Relaxed structures: SrTiO3

Films of SrTiO3 with (100) faces were cut to different thicknesses. Each has the bulk's composition, and bare surfaces. The in-plane lattice was held at the bulk's, and all atoms relaxed.

The (100) surface of SrTiO3 (I4/mcm), 5.5 Å film, relaxed in PBEsol (Quantum ESPRESSO):
20
Lattice="5.4891 0 0 0 7.8138 0 0 0 18.2145" pbc="T T F"
O 4.188 0 6.782
O 1.301 3.907 6.782
Sr 0 1.953 7.477
Sr 0 5.86 7.477
O 2.745 1.953 8.044
O 2.745 5.86 8.044
Ti 2.965 0 8.058
Ti 2.524 3.907 8.058
O 1.028 0 8.499
O 4.461 3.907 8.499
O 3.772 0 9.716
O 1.717 3.907 9.716
Ti 0.22 0 10.156
O 0 1.953 10.17
Ti 5.269 3.907 10.156
O 0 5.86 10.17
Sr 2.745 1.953 10.737
Sr 2.745 5.86 10.737
O 1.443 0 11.433
O 4.046 3.907 11.433
